Relaxed structures from a DFT study of Si on Ta's site in LiTaO3 (R3c)

They can include metastable forms and reference structures, such as a clean host or a free molecule. Learned potentials proposed many of the starting structures, and made any amorphous part.

A periodic cell (Li38O114SiTa37, charge +2, atomic moments summing to 0.9 μB), relaxed in r2SCAN:
190
Lattice="7.706 10.3812 4.6005 12.8434 -1.483 -4.6005 -5.1374 11.8642 -4.6005" pbc="T T T"
O 8.368 8.993 -7.581
O 6.184 10.504 -7.454
O 8.605 11.648 -7.537
Li 5.059 8.887 -6.977
Si 7.741 10.387 -7.02
Li 10.259 8.893 -6.837
Li 7.709 13.306 -6.807
Ta 10.283 5.942 -6.171
Ta 2.572 10.398 -6.184
Ta 10.253 14.813 -6.165
O 4.632 7.562 -5.257
O 7.899 10.173 -5.334
O 9.362 10.182 -5.251
O 6.904 12.192 -5.287
O 12.176 3.019 -5.206
O 9.268 4.61 -5.217
O 6.821 5.733 -5.222
O 11.914 5.722 -5.198
O 9.621 7.462 -5.206
O 1.595 9.063 -5.204
O 11.763 9.101 -5.22
O 4.273 10.144 -5.238
O -0.9 10.169 -5.219
O 1.932 11.911 -5.21
O 12.187 11.924 -5.214
O 4.118 13.506 -5.208
O 9.276 13.516 -5.182
O 11.914 14.631 -5.212
O 6.764 14.658 -5.189
O 9.62 16.36 -5.204
O 11.847 17.935 -5.198
Li 10.267 2.978 -4.562
Li 12.843 7.408 -4.56
Li 0.016 11.84 -4.569
Li 5.133 11.828 -4.588
Li 10.233 11.89 -4.558
Li 12.849 16.305 -4.594
Li 7.695 16.308 -4.542
Li 7.81 7.285 -4.434
Ta 10.286 0.038 -3.915
Ta 7.718 4.422 -3.877
Ta 0.021 8.872 -3.857
Ta -2.523 13.346 -3.943
Ta 12.823 13.347 -3.89
Ta 2.558 13.351 -3.873
Ta 10.259 17.783 -3.899
Ta 15.412 17.764 -3.942
Ta 12.812 4.437 -3.833
Ta 4.922 8.911 -3.778
Ta 10.296 8.852 -3.826
Ta 7.69 13.347 -3.842
O 6.149 7.65 -3.003
O 8.603 8.697 -2.955
O 5.766 10.438 -2.979
O 8.678 -0.231 -2.9
O 5.783 1.534 -2.918
O 10.917 1.538 -2.927
O 3.571 3.137 -2.932
O 8.703 3.112 -2.913
O 13.815 3.112 -2.883
O 6.056 4.25 -2.915
O 11.162 4.244 -2.902
O 3.219 5.99 -2.876
O 8.33 5.986 -2.927
O 13.479 5.964 -2.891
O 11.267 7.535 -2.889
O -1.642 8.695 -2.907
O 13.738 8.682 -2.914
O 0.627 10.432 -2.904
O 10.909 10.417 -2.912
O 16.038 10.428 -2.911
O -1.582 12.025 -2.932
O 3.55 12.027 -2.907
O 8.695 12.003 -2.941
O 13.839 12.038 -2.911
O 0.904 13.148 -2.914
O 11.189 13.147 -2.912
O 16.324 13.143 -2.9
O 6.056 13.171 -2.851
O -1.959 14.865 -2.917
O 3.209 14.881 -2.911
O 8.335 14.925 -2.928
O 13.48 14.906 -2.928
O 1 16.484 -2.93
O 6.121 16.493 -2.901
O 16.415 16.507 -2.919
O 3.473 17.6 -2.919
O 8.647 17.615 -2.869
O 13.79 17.632 -2.925
O 10.895 19.305 -2.885
O 0.953 7.561 -2.839
O 3.399 8.778 -2.807
O 11.256 16.531 -2.83
Li 7.67 10.37 -2.493
Li 7.704 1.481 -2.252
Li 15.4 5.915 -2.293
Li 5.14 5.954 -2.267
Li 12.83 10.375 -2.262
Li -0.011 14.848 -2.278
Li 10.253 14.842 -2.253
Li 15.439 14.829 -2.263
Li 7.707 19.284 -2.253
Li -0.047 5.92 -2.246
Li 10.249 5.909 -2.239
Li 2.499 10.444 -2.178
Li 5.123 14.836 -2.246
Ta 0 3.001 -1.583
Ta 5.143 2.992 -1.596
Ta 10.268 2.959 -1.553
Ta 7.686 7.421 -1.581
Ta 12.854 7.406 -1.55
Ta 17.958 7.402 -1.58
Ta -0.023 11.876 -1.59
Ta 5.117 11.878 -1.575
Ta 10.279 11.873 -1.568
Ta 15.391 11.862 -1.587
Ta 2.566 16.3 -1.594
Ta 7.676 16.302 -1.576
Ta 12.907 16.309 -1.594
Ta 5.176 20.747 -1.581
Ta 2.499 7.362 -1.534
Li 10.307 17.777 -0.837
O 1.934 0.057 -0.656
O 6.663 6.107 -0.662
O 1.657 20.541 -0.668
O 4.135 1.641 -0.618
O 1.636 2.768 -0.612
O 6.772 2.76 -0.615
O 4.475 4.486 -0.611
O 9.611 4.505 -0.62
O 1.547 6.048 -0.571
O 11.839 6.09 -0.595
O 4.187 7.207 -0.613
O 9.328 7.223 -0.626
O 14.503 7.221 -0.607
O 1.897 8.918 -0.569
O 7.026 8.942 -0.62
O 12.204 8.941 -0.608
O 17.351 8.918 -0.573
O 4.116 10.544 -0.608
O 9.286 10.541 -0.603
O 14.412 10.537 -0.615
O 19.55 10.537 -0.627
O 1.613 11.638 -0.615
O 17.055 11.636 -0.597
O 6.767 11.668 -0.613
O 11.925 11.656 -0.621
O 4.468 13.386 -0.599
O 9.643 13.401 -0.616
O 14.759 13.395 -0.613
O 1.552 15.001 -0.617
O 6.687 14.99 -0.604
O 11.862 15.058 -0.587
O 4.203 16.106 -0.617
O 9.347 16.094 -0.634
O 1.919 17.85 -0.617
O 7.072 17.852 -0.603
O 4.156 19.437 -0.618
Li 7.676 4.462 0.022
Li 5.1 8.882 0.041
Li 10.29 8.902 0.042
Li 15.421 8.905 0.046
Li 2.549 13.343 0.033
Li 7.703 13.358 0.039
Li 12.826 13.358 0.041
Li 5.154 17.796 0.05
Li 2.557 4.433 0.069
Ta 5.103 5.935 0.722
Ta 10.256 5.934 0.719
Ta 2.549 10.373 0.73
Ta 7.698 10.38 0.661
Ta 12.851 10.387 0.725
Ta 5.121 14.835 0.732
Ta 10.283 14.877 0.731
O 3.47 5.718 1.686
O 5.76 7.464 1.667
O 10.907 7.477 1.664
O 3.564 9.062 1.696
O 8.683 9.101 1.724
O 13.872 9.072 1.695
O 6.087 10.178 1.728
O 11.206 10.171 1.675
O 8.315 11.886 1.716
O 6.132 13.518 1.69
O 8.625 14.63 1.683
O 5.763 16.368 1.684
Li 7.684 7.436 2.29
Li 5.138 11.869 2.28
Li 10.265 11.86 2.267
Li 7.718 10.372 3.573

A periodic cell (Li16O48SiTa15, charge +2, atomic moments summing to 0.9 μB), relaxed in r2SCAN:
80
Lattice="5.1374 -8.8982 0 -5.1374 -8.8982 0 -5.1374 -2.9661 -9.201" pbc="T T T"
Li -2.57 -16.302 -9.157
Li -5.116 -11.935 -9.146
Li -2.604 -7.386 -9.126
Ta -5.172 -14.847 -8.483
Ta -7.707 -10.397 -8.472
Ta -2.618 -10.359 -8.504
Ta -5.143 -5.82 -8.456
O -4.278 -19.461 -7.52
O -4.128 -16.102 -7.482
O -6.804 -15.029 -7.51
O -1.649 -14.984 -7.515
O -4.559 -13.277 -7.529
O -4.231 -10.608 -7.504
O -7.073 -8.847 -7.517
O -1.971 -8.838 -7.545
O -4.149 -7.155 -7.483
O -4.653 -4.178 -7.528
O -6.787 -11.704 -7.425
O -1.614 -11.683 -7.399
Li -2.685 -13.352 -6.982
Li -5.165 -17.695 -6.881
Li -5.133 -8.88 -6.863
Li -2.651 -4.46 -6.904
Si -0.157 -11.522 -6.675
Ta -2.512 -16.311 -6.199
Ta -5.166 -11.881 -6.17
Ta -2.602 -7.416 -6.184
O -0.568 -10.36 -5.444
O 0.195 -12.539 -5.26
O -0.923 -7.649 -5.26
O -3.535 -17.572 -5.202
O -3.068 -14.687 -5.232
O -6.166 -13.186 -5.159
O -3.467 -12.119 -5.218
O -5.788 -10.344 -5.213
O -3.575 -8.754 -5.225
O -6.027 -7.619 -5.223
O -3.193 -5.884 -5.175
O -3.621 -3.267 -5.142
Li -5.117 -14.93 -4.669
Li -2.488 -10.413 -4.706
Li -2.539 -19.174 -4.487
Li -5.047 -6.048 -4.427
Ta -0.001 -8.93 -3.953
Ta -5.133 -8.934 -3.877
Ta -2.773 -13.357 -3.763
Ta -2.5 -4.578 -3.767
O -1.553 -14.615 -2.972
O -1.917 -11.843 -2.963
O 1.008 -10.252 -2.975
O -1.65 -9.167 -2.999
O -1.661 -18.03 -2.934
O 0.944 -13.596 -2.879
O -4.334 -13.538 -2.851
O -4.159 -10.237 -2.884
O -4.527 -7.388 -2.899
O 0.6 -7.395 -2.931
O -1.95 -2.954 -2.929
O -1.598 -5.897 -2.803
Li -2.578 -16.339 -2.355
Li -0.002 -11.895 -2.305
Li -2.626 -7.529 -2.284
Li -0.076 -2.915 -2.183
Ta -0.017 -14.839 -1.551
Ta -2.543 -10.402 -1.616
Ta 2.513 -10.401 -1.595
Ta -0.045 -5.988 -1.491
O -3.158 -8.834 -0.658
O -0.943 -1.721 -0.669
O -1.025 -16.179 -0.614
O -0.676 -13.316 -0.598
O -3.574 -11.652 -0.575
O 1.545 -11.717 -0.618
O -0.912 -10.6 -0.643
O 1.919 -8.875 -0.598
O -3.519 -6.153 -0.571
O 1.652 -6.148 -0.614
O -0.623 -4.431 -0.554
O -0.976 -7.312 -0.508
Li -5.108 -8.929 -0.34

A periodic cell (Li16O48SiTa15, charge +3), relaxed in HSE06:
80
Lattice="5.1374 -8.8982 0 -5.1374 -8.8982 0 -5.1374 -2.9661 -9.201" pbc="T T T"
Li -2.598 -16.338 -9.128
Li -5.125 -11.925 -9.133
Li -2.591 -7.416 -9.116
Ta -5.168 -14.866 -8.49
Ta -7.701 -10.405 -8.505
Ta -2.605 -10.362 -8.506
Ta -5.151 -5.976 -8.505
O -4.303 -19.499 -7.576
O -1.613 -15.021 -7.476
O -6.751 -11.674 -7.468
O -4.206 -10.644 -7.483
O -7.139 -8.857 -7.496
O -1.945 -8.903 -7.483
O -4.115 -7.231 -7.479
O -4.154 -16.083 -7.387
O -6.74 -15.084 -7.403
O -4.59 -13.336 -7.439
O -1.571 -11.763 -7.444
O -4.514 -4.385 -7.435
Si -0.015 -11.861 -7.09
Li -2.692 -13.397 -6.993
Li -5.153 -8.912 -6.916
Li -0.002 -8.893 -6.822
Li -2.578 -4.479 -6.819
Ta -2.516 -16.322 -6.163
Ta -5.163 -11.853 -6.166
Ta -2.602 -7.469 -6.149
Li -5.157 -14.869 -5.564
O 0.109 -11.782 -5.295
O -3.077 -14.682 -5.233
O -6.253 -13.142 -5.204
O -3.523 -12.119 -5.169
O -0.47 -10.464 -5.184
O -5.811 -10.339 -5.191
O -3.566 -8.788 -5.174
O -0.924 -7.77 -5.205
O -6.026 -7.629 -5.192
O -3.181 -5.921 -5.157
O -3.602 -2.974 -5.166
O -3.535 -17.535 -5.106
Li -2.511 -10.463 -4.567
Li 2.553 -10.303 -4.5
Li -5.024 -6.109 -4.397
Ta -5.147 -8.947 -3.898
Ta 0.066 -8.811 -3.779
Ta -2.532 -4.544 -3.786
Ta -2.824 -13.374 -3.744
O -1.589 -14.591 -2.954
O 0.878 -13.587 -2.955
O -1.964 -11.831 -2.972
O 1.019 -10.202 -2.864
O -1.598 -9.143 -2.902
O -4.566 -7.408 -2.859
O -1.974 -2.972 -2.873
O -1.6 -18.054 -2.836
O -4.338 -13.491 -2.755
O -4.157 -10.188 -2.826
O 0.688 -7.354 -2.785
O -1.629 -5.818 -2.774
Li -0.029 -11.877 -2.392
Li -2.487 -16.333 -2.302
Li -2.64 -7.508 -2.315
Li -0.086 -2.877 -2.235
Ta -0.019 -14.806 -1.563
Ta -2.54 -10.416 -1.577
Ta 2.525 -10.43 -1.539
Ta -0.049 -5.975 -1.5
Li -5.148 -8.913 -1.042
O -1.069 -16.144 -0.657
O -0.681 -13.313 -0.573
O -3.558 -11.686 -0.558
O -0.925 -10.613 -0.584
O -3.182 -8.848 -0.647
O -3.543 -6.142 -0.583
O -0.916 -1.738 -0.617
O 1.564 -11.74 -0.545
O 1.941 -8.905 -0.538
O -1.007 -7.288 -0.53
O 1.597 -6.145 -0.52
O -0.661 -4.447 -0.503

A periodic cell (Li16O48SiTa15, charge +2, net moment 1 μB), relaxed in HSE06:
80
Lattice="5.1374 -8.8982 0 -5.1374 -8.8982 0 -5.1374 -2.9661 -9.201" pbc="T T T"
Li -2.57 -16.33 -9.151
Li -5.117 -11.917 -9.126
Li -2.605 -7.426 -9.109
Ta -5.177 -14.864 -8.492
Ta -7.721 -10.42 -8.477
Ta -2.568 -10.38 -8.481
Ta -5.148 -5.96 -8.51
O -4.508 -4.359 -7.55
O -4.262 -19.519 -7.477
O -1.617 -15.022 -7.492
O -6.74 -11.682 -7.45
O -4.184 -10.648 -7.473
O -7.132 -8.856 -7.487
O -1.948 -8.883 -7.495
O -4.123 -7.224 -7.486
O -4.162 -16.074 -7.385
O -6.764 -15.064 -7.431
O -4.577 -13.334 -7.446
O -1.54 -11.753 -7.4
Li -2.672 -13.393 -7
Si 0.009 -11.881 -6.933
Li -5.139 -8.907 -6.916
Li -0.002 -8.922 -6.797
Li -2.62 -4.464 -6.807
Ta -2.519 -16.324 -6.167
Ta -5.155 -11.858 -6.168
Ta -2.604 -7.457 -6.15
Li -5.113 -14.852 -5.52
O 0.212 -12.13 -5.274
O -0.74 -10.07 -5.253
O -3.058 -14.668 -5.233
O -6.177 -13.179 -5.177
O -3.509 -12.108 -5.17
O -5.81 -10.35 -5.186
O -3.581 -8.773 -5.178
O -6.029 -7.62 -5.193
O -0.938 -7.627 -5.179
O -3.492 -3.233 -5.205
O -3.539 -17.523 -5.116
O -3.199 -5.94 -5.148
Li -2.532 -10.441 -4.625
Li 2.486 -10.38 -4.569
Li -5.035 -6.073 -4.409
Ta -5.163 -8.94 -3.887
Ta 0.003 -8.82 -3.817
Ta -2.512 -4.553 -3.803
Ta -2.808 -13.357 -3.748
O -1.962 -11.802 -2.975
O -1.627 -18.039 -2.851
O -1.572 -14.573 -2.947
O 0.916 -13.603 -2.919
O 0.996 -10.216 -2.938
O -4.572 -7.403 -2.854
O -1.972 -2.971 -2.883
O -4.314 -13.488 -2.757
O -4.167 -10.175 -2.817
O -1.607 -9.081 -2.826
O 0.686 -7.331 -2.807
O -1.62 -5.837 -2.759
Li -0.024 -11.889 -2.624
Li -2.522 -16.329 -2.305
Li -2.65 -7.486 -2.276
Li -0.09 -2.898 -2.211
Ta -0.014 -14.805 -1.553
Ta -2.532 -10.403 -1.573
Ta 2.507 -10.428 -1.564
Ta -0.043 -6.006 -1.504
Li -5.152 -8.933 -0.947
O -0.944 -1.75 -0.652
O -1.048 -16.156 -0.639
O -0.689 -13.325 -0.56
O -3.558 -11.69 -0.581
O 1.554 -11.733 -0.561
O -0.932 -10.595 -0.568
O -3.193 -8.846 -0.619
O -3.547 -6.151 -0.555
O 1.942 -8.911 -0.543
O -1.002 -7.283 -0.495
O 1.613 -6.173 -0.518
O -0.641 -4.439 -0.53

A periodic cell (Li16O48SiTa15, charge +1), relaxed in HSE06:
80
Lattice="5.1374 -8.8982 0 -5.1374 -8.8982 0 -5.1374 -2.9661 -9.201" pbc="T T T"
Li -5.119 -11.909 -9.157
Li -7.67 -7.407 -9.181
Li -2.597 -7.41 -9.148
Ta -5.155 -14.845 -8.478
Ta -2.556 -10.388 -8.465
Ta -5.118 -5.842 -8.474
Ta -7.729 -10.397 -8.45
O -4.612 -4.256 -7.597
O -4.124 -16.099 -7.477
O -6.784 -15.026 -7.513
O -1.629 -15.016 -7.544
O -4.533 -13.297 -7.511
O -6.735 -11.69 -7.457
O -4.187 -10.624 -7.497
O -7.077 -8.855 -7.51
O -1.958 -8.839 -7.541
O -4.13 -7.178 -7.501
O -4.216 -19.542 -7.434
O -1.507 -11.638 -7.385
Li -2.621 -13.346 -6.975
Li -5.121 -8.885 -6.875
Li -0.007 -8.866 -6.86
Li -2.666 -4.463 -6.934
Si -0.066 -11.634 -6.462
Ta -2.504 -16.299 -6.203
Ta -5.149 -11.87 -6.17
Ta -2.585 -7.421 -6.194
O -0.533 -10.315 -5.374
O -0.928 -7.621 -5.253
O -3.524 -17.536 -5.184
O -3.007 -14.68 -5.239
O -6.225 -13.13 -5.196
O -0.296 -12.885 -5.246
O 1.086 -12.294 -5.218
O -3.473 -12.118 -5.21
O -5.751 -10.338 -5.211
O -3.556 -8.738 -5.219
O -6.023 -7.629 -5.23
O -3.19 -5.905 -5.188
Li -2.479 -10.42 -4.681
Li -5.105 -5.953 -4.569
Li 0.008 -6.008 -4.59
Li -2.487 -19.102 -4.44
Ta -0.027 -8.956 -3.978
Ta -5.108 -8.908 -3.868
Ta -2.692 -13.341 -3.785
Ta -2.575 -4.545 -3.826
O -1.646 -9.15 -2.976
O -2.025 -2.908 -3.01
O -1.634 -18.015 -2.936
O -1.561 -14.621 -2.93
O -4.26 -13.553 -2.888
O 0.938 -13.596 -2.855
O -1.923 -11.825 -2.936
O -4.143 -10.217 -2.891
O 1.003 -10.186 -2.936
O -4.508 -7.379 -2.893
O 0.567 -7.365 -2.941
O -1.607 -5.783 -2.848
Li 0.005 -11.875 -2.338
Li -2.587 -7.485 -2.266
Li 2.531 -7.44 -2.339
Li -0.075 -2.944 -2.219
Ta -0.016 -14.843 -1.55
Ta -2.546 -10.386 -1.599
Ta 2.529 -10.395 -1.595
Ta -0.013 -6.007 -1.509
O -0.939 -1.744 -0.694
O -1.004 -16.178 -0.595
O -0.649 -13.325 -0.585
O -3.554 -11.668 -0.603
O 1.556 -11.701 -0.622
O -0.921 -10.598 -0.626
O 1.961 -8.889 -0.57
O -3.165 -8.842 -0.625
O -3.534 -6.165 -0.551
O 1.647 -6.186 -0.603
O -0.598 -4.436 -0.613
O -1.006 -7.28 -0.546
Li -5.12 -8.956 -0.075

A periodic cell (Li16O48SiTa15, net moment 1 μB), relaxed in HSE06:
80
Lattice="5.1374 -8.8982 0 -5.1374 -8.8982 0 -5.1374 -2.9661 -9.201" pbc="T T T"
Li -5.138 -11.869 -9.184
Li -7.659 -7.416 -9.188
Li -2.585 -7.43 -9.17
Li 0.002 -11.892 -9.126
Ta -5.144 -14.844 -8.466
Ta -2.524 -10.411 -8.45
Ta -5.12 -5.865 -8.463
Ta -7.761 -10.41 -8.439
O -1.642 -15.06 -7.557
O -4.141 -16.135 -7.486
O -6.779 -15.026 -7.51
O -4.506 -13.308 -7.507
O -6.696 -11.691 -7.502
O -4.178 -10.612 -7.504
O -7.085 -8.869 -7.509
O -1.947 -8.833 -7.539
O -4.128 -7.206 -7.504
O -4.63 -4.323 -7.491
O -4.205 -19.615 -7.4
O -1.451 -11.618 -7.394
Li -2.53 -13.347 -6.921
Li -5.125 -8.891 -6.879
Li -2.666 -4.432 -6.859
Li -0.02 -8.955 -6.843
Si -0.032 -11.77 -6.294
Ta -2.535 -16.319 -6.197
Ta -5.136 -11.863 -6.187
Ta -2.573 -7.422 -6.187
O -3.071 -14.719 -5.258
O -0.817 -12.968 -5.272
O -0.529 -10.351 -5.317
O -3.788 -3.262 -5.266
O -3.533 -17.579 -5.185
O -6.208 -13.123 -5.22
O -3.483 -12.087 -5.217
O -5.757 -10.334 -5.221
O -3.563 -8.734 -5.219
O -6.037 -7.627 -5.228
O -0.929 -7.634 -5.235
O -3.2 -5.899 -5.207
Li -2.494 -10.402 -4.668
Li -5.131 -5.89 -4.67
Li 2.534 -10.38 -4.579
Li 0.034 -5.974 -4.54
Ta -0.025 -8.973 -3.958
Ta -2.574 -13.319 -3.868
Ta -5.13 -8.905 -3.865
Ta -2.594 -4.486 -3.875
O -1.526 -14.634 -2.952
O -1.653 -9.14 -2.955
O -1.983 -2.9 -2.98
O -1.634 -17.998 -2.91
O -4.171 -13.574 -2.932
O 0.944 -13.574 -2.866
O -1.92 -11.813 -2.902
O -4.144 -10.218 -2.898
O 1.005 -10.195 -2.906
O -4.492 -7.382 -2.898
O 0.583 -7.38 -2.942
O -1.581 -5.738 -2.907
Li 0.009 -11.867 -2.272
Li -2.551 -7.44 -2.275
Li 2.53 -7.419 -2.321
Li -0.026 -2.992 -2.267
Ta -0.002 -14.841 -1.572
Ta -2.558 -10.378 -1.586
Ta 2.558 -10.392 -1.589
Ta 0.007 -5.983 -1.55
O -0.998 -16.159 -0.601
O -0.635 -13.31 -0.61
O -3.557 -11.667 -0.587
O 1.564 -11.696 -0.617
O -0.925 -10.591 -0.614
O 1.969 -8.88 -0.567
O -3.189 -8.846 -0.61
O -1.024 -7.247 -0.588
O -3.531 -6.163 -0.553
O 1.651 -6.189 -0.612
O -0.588 -4.413 -0.64
O -0.93 -1.715 -0.642

A periodic cell (Li16O48SiTa15, charge -1), relaxed in HSE06:
80
Lattice="5.1374 -8.8982 0 -5.1374 -8.8982 0 -5.1374 -2.9661 -9.201" pbc="T T T"
Li -5.139 -11.821 -9.193
Li -7.66 -7.432 -9.192
Li -2.598 -7.446 -9.195
Li 0 -11.859 -9.048
Ta -5.139 -14.83 -8.469
Ta -7.758 -10.409 -8.446
Ta -2.52 -10.414 -8.444
Ta -5.132 -5.872 -8.445
O -4.151 -16.147 -7.501
O -1.648 -15.066 -7.539
O -6.771 -15.019 -7.503
O -4.481 -13.312 -7.508
O -6.676 -11.691 -7.536
O -4.178 -10.607 -7.51
O -7.095 -8.869 -7.513
O -1.943 -8.829 -7.547
O -4.131 -7.216 -7.509
O -4.178 -19.648 -7.396
O -1.438 -11.592 -7.401
O -4.645 -4.354 -7.399
Li -2.448 -13.304 -6.85
Li -0.011 -9.012 -6.852
Li -5.137 -8.899 -6.907
Li -2.665 -4.384 -6.849
Ta -2.564 -16.315 -6.19
Ta -5.137 -11.867 -6.188
Si 0.001 -11.865 -6.19
Ta -2.57 -7.422 -6.189
O -0.994 -13.016 -5.272
O -0.496 -10.431 -5.267
O -3.647 -3.25 -5.266
O -3.543 -17.611 -5.203
O -3.163 -14.767 -5.24
O -6.17 -13.154 -5.235
O -3.527 -12.054 -5.194
O -5.772 -10.331 -5.23
O -3.569 -8.734 -5.226
O -0.933 -7.672 -5.236
O -6.061 -7.622 -5.223
O -3.198 -5.918 -5.208
Li -0.011 -14.752 -4.659
Li 2.51 -10.431 -4.655
Li -2.499 -10.403 -4.643
Li 0.004 -5.933 -4.53
Ta -2.49 -13.31 -3.95
Ta -0.009 -8.986 -3.95
Ta -5.14 -8.899 -3.877
Ta -2.637 -4.399 -3.949
O -1.518 -14.647 -2.961
O -1.651 -9.152 -2.96
O -1.956 -2.889 -2.966
O -1.629 -17.99 -2.901
O -4.14 -13.59 -2.935
O 0.94 -13.565 -2.886
O -1.938 -11.82 -2.888
O -4.148 -10.211 -2.901
O 1.012 -10.203 -2.885
O -4.487 -7.385 -2.904
O 0.581 -7.415 -2.94
O -1.57 -5.694 -2.938
Li 0.002 -11.865 -2.28
Li -2.523 -7.387 -2.285
Li 2.523 -7.391 -2.284
Li 0.007 -3.015 -2.291
Ta -0.003 -14.839 -1.586
Ta -2.567 -10.374 -1.586
Ta 2.577 -10.39 -1.586
Ta 0.001 -5.936 -1.617
O -1.002 -16.148 -0.61
O -0.634 -13.305 -0.62
O -3.563 -11.652 -0.563
O 1.575 -11.697 -0.616
O -0.93 -10.585 -0.612
O -3.205 -8.852 -0.609
O 1.974 -8.882 -0.566
O -1.044 -7.212 -0.627
O -3.541 -6.159 -0.558
O 1.63 -6.2 -0.625
O -0.582 -4.391 -0.625
O -0.923 -1.694 -0.607

A periodic cell (Li16O48SiTa15, charge +1, net moment 2 μB), relaxed in HSE06:
80
Lattice="5.1374 -8.8982 0 -5.1374 -8.8982 0 -5.1374 -2.9661 -9.201" pbc="T T T"
Li -2.558 -16.309 -9.167
Li -5.141 -11.865 -9.173
Li -2.559 -7.424 -9.167
Ta -5.139 -14.83 -8.47
Ta -7.758 -10.402 -8.457
Ta -2.529 -10.417 -8.459
Ta -5.128 -5.879 -8.455
O -4.129 -16.124 -7.491
O -6.762 -15.054 -7.498
O -1.632 -15.048 -7.527
O -4.513 -13.303 -7.499
O -6.704 -11.686 -7.519
O -1.45 -11.649 -7.459
O -4.175 -10.611 -7.5
O -7.1 -8.868 -7.501
O -1.937 -8.854 -7.532
O -4.131 -7.21 -7.496
O -4.225 -19.615 -7.438
O -4.599 -4.331 -7.443
Li -5.123 -17.791 -6.916
Li -2.568 -13.338 -6.912
Li -5.137 -8.899 -6.857
Li -2.584 -4.475 -6.907
Si -0.01 -11.863 -6.422
Ta -2.539 -16.323 -6.191
Ta -5.146 -11.841 -6.192
Ta -2.585 -7.444 -6.191
O -0.858 -12.942 -5.284
O -0.548 -10.564 -5.297
O -3.738 -3.157 -5.298
O -3.57 -17.604 -5.201
O -3.089 -14.725 -5.248
O -6.24 -13.117 -5.241
O -3.531 -12.083 -5.191
O -5.774 -10.321 -5.223
O -3.575 -8.74 -5.218
O -0.927 -7.746 -5.243
O -6.052 -7.622 -5.216
O -3.174 -5.903 -5.204
Li -2.555 -10.406 -4.605
Li 2.543 -10.382 -4.598
Li -5.117 -5.898 -4.615
Li 0.008 -5.944 -4.591
Ta -2.596 -13.321 -3.868
Ta -5.14 -8.897 -3.863
Ta 0.038 -8.882 -3.86
Ta -2.562 -4.502 -3.857
O -1.534 -14.624 -2.954
O -1.623 -9.148 -2.956
O -1.969 -2.914 -2.963
O -1.636 -18.002 -2.904
O -4.189 -13.573 -2.91
O 0.941 -13.556 -2.905
O -1.936 -11.819 -2.898
O -4.139 -10.206 -2.896
O 1.003 -10.212 -2.902
O -4.494 -7.371 -2.906
O 0.623 -7.379 -2.908
O -1.555 -5.756 -2.904
Li -2.552 -16.3 -2.284
Li 0 -11.869 -2.254
Li -2.562 -7.443 -2.283
Li -0.019 -2.962 -2.289
Ta -0.005 -14.826 -1.582
Ta -2.557 -10.384 -1.58
Ta 2.567 -10.398 -1.581
Ta 0.006 -5.933 -1.508
O -1.012 -16.139 -0.624
O -0.626 -13.299 -0.615
O -3.56 -11.659 -0.565
O 1.571 -11.695 -0.609
O -0.928 -10.59 -0.607
O 1.965 -8.877 -0.577
O -3.187 -8.84 -0.624
O -1.02 -7.227 -0.591
O -3.533 -6.152 -0.564
O 1.643 -6.17 -0.597
O -0.606 -4.396 -0.596
O -0.924 -1.711 -0.624
Li -5.14 -8.899 -0.024

A periodic cell (Li16O48SiTa15, charge +3), relaxed in DD-RSH-CAM:
80
Lattice="5.1374 -8.8982 0 -5.1374 -8.8982 0 -5.1374 -2.9661 -9.201" pbc="T T T"
Li -2.598 -16.336 -9.135
Li -5.125 -11.927 -9.141
Li -2.589 -7.417 -9.121
Ta -5.166 -14.865 -8.488
Ta -7.7 -10.4 -8.51
Ta -2.605 -10.367 -8.506
Ta -5.151 -5.975 -8.505
O -4.296 -19.512 -7.585
O -1.598 -15.033 -7.472
O -6.746 -11.655 -7.471
O -4.191 -10.662 -7.478
O -7.162 -8.857 -7.491
O -1.966 -8.908 -7.479
O -4.105 -7.21 -7.477
O -4.146 -16.064 -7.382
O -6.725 -15.098 -7.398
O -4.606 -13.338 -7.432
O -1.556 -11.749 -7.446
O -4.526 -4.379 -7.441
Si -0.011 -11.858 -7.096
Li -2.696 -13.4 -7.006
Li -5.151 -8.911 -6.922
Li -0.005 -8.891 -6.827
Li -2.575 -4.48 -6.824
Ta -2.517 -16.313 -6.163
Ta -5.172 -11.853 -6.171
Ta -2.598 -7.469 -6.152
Li -5.162 -14.873 -5.58
O 0.124 -11.755 -5.329
O -3.061 -14.678 -5.227
O -6.267 -13.129 -5.206
O -3.545 -12.134 -5.159
O -0.449 -10.462 -5.179
O -5.793 -10.342 -5.186
O -3.576 -8.767 -5.168
O -0.932 -7.786 -5.205
O -6.038 -7.645 -5.188
O -3.162 -5.926 -5.152
O -3.609 -2.965 -5.159
O -3.54 -17.514 -5.1
Li -2.517 -10.47 -4.572
Li 2.548 -10.299 -4.511
Li -5.011 -6.13 -4.395
Ta -5.15 -8.95 -3.9
Ta 0.069 -8.806 -3.777
Ta -2.532 -4.55 -3.785
Ta -2.825 -13.378 -3.743
O 0.884 -13.606 -2.956
O -1.986 -11.833 -2.971
O -1.589 -14.575 -2.941
O 1.029 -10.185 -2.862
O -1.586 -9.161 -2.903
O -4.585 -7.41 -2.859
O -1.992 -2.98 -2.868
O -1.591 -18.069 -2.833
O -4.153 -10.173 -2.819
O 0.669 -7.357 -2.774
O -1.625 -5.805 -2.769
O -4.329 -13.503 -2.748
Li -0.03 -11.878 -2.417
Li -2.484 -16.34 -2.306
Li -2.646 -7.513 -2.323
Li -0.09 -2.875 -2.241
Ta -0.021 -14.809 -1.562
Ta -2.541 -10.411 -1.573
Ta 2.529 -10.431 -1.54
Ta -0.051 -5.974 -1.489
Li -5.148 -8.914 -1.043
O -1.079 -16.13 -0.66
O -3.164 -8.847 -0.652
O -0.661 -13.318 -0.566
O -3.563 -11.672 -0.556
O -0.936 -10.628 -0.578
O -3.555 -6.154 -0.583
O -0.921 -1.754 -0.622
O 1.559 -11.722 -0.538
O 1.957 -8.911 -0.534
O -1.015 -7.27 -0.526
O 1.587 -6.16 -0.513
O -0.643 -4.45 -0.495
